Relaxed structures: HfZr

One point defect at a time was put into strained HfZr: Zr vacancy; Hf vacancy; Zr-on-Hf antisite. The perfect cell has 36 atoms. Its lattice was held, and the atoms relaxed.

HfZr (P-6m2), under +3% of biaxial strain in the (0001) plane, relaxed in PBEsol (VASP):
{"group": "P-6m2", "cell": {"a": 3.263, "c": 4.946}, "sites": [["Hf", "1f", "2/3", "1/3", 0.5], ["Zr", "1a", 0, 0, 0]]}

A neutral Zr vacancy in HfZr (P-6m2), under +3% of biaxial strain in the (0001) plane, 36-atom cell, relaxed in PBEsol (VASP):
{"group": "P-6m2", "cell": {"a": 9.79, "c": 9.891}, "sites": [["Hf", "6n", 0.1095, 0.2189, 0.2472], ["Hf", "6n", 0.11, 0.555, 0.2482], ["Hf", "6n", 0.4418, 0.2209, 0.2517], ["Zr", "1b", 0, 0, 0.5], ["Zr", "1c", "1/3", "2/3", 0], ["Zr", "1d", "1/3", "2/3", 0.5], ["Zr", "1e", "2/3", "1/3", 0], ["Zr", "1f", "2/3", "1/3", 0.5], ["Zr", "6l", 0.3336, 0.0056, 0], ["Zr", "6m", 0.0031, 0.3324, 0.5]]}

A neutral Hf vacancy in HfZr (P-6m2), under +3% of biaxial strain in the (0001) plane, 36-atom cell, relaxed in PBEsol (VASP):
{"group": "P-6m2", "cell": {"a": 9.79, "c": 9.891}, "sites": [["Hf", "1b", 0, 0, 0.5], ["Hf", "1c", "1/3", "2/3", 0], ["Hf", "1d", "1/3", "2/3", 0.5], ["Hf", "1e", "2/3", "1/3", 0], ["Hf", "1f", "2/3", "1/3", 0.5], ["Hf", "6l", 0.0049, 0.3364, 0], ["Hf", "6m", 0.3322, 0.0026, 0.5], ["Zr", "6n", 0.2196, 0.1098, 0.2462], ["Zr", "6n", 0.221, 0.4421, 0.2518], ["Zr", "6n", 0.5549, 0.1098, 0.2491]]}

A neutral Zr-on-Hf antisite in HfZr (P-6m2), under +3% of biaxial strain in the (0001) plane, 36-atom cell, relaxed in PBEsol (VASP):
{"group": "P-6m2", "cell": {"a": 9.79, "c": 9.891}, "sites": [["Hf", "1b", 0, 0, 0.5], ["Hf", "1c", "1/3", "2/3", 0], ["Hf", "1d", "1/3", "2/3", 0.5], ["Hf", "1e", "2/3", "1/3", 0], ["Hf", "1f", "2/3", "1/3", 0.5], ["Hf", "6l", 0.3346, 0.0003, 0], ["Hf", "6m", 0.0002, 0.3335, 0.5], ["Zr", "1a", 0, 0, 0], ["Zr", "6n", 0.222, 0.444, 0.2498], ["Zr", "6n", 0.2231, 0.1115, 0.2506], ["Zr", "6n", 0.5556, 0.1112, 0.2502]]}
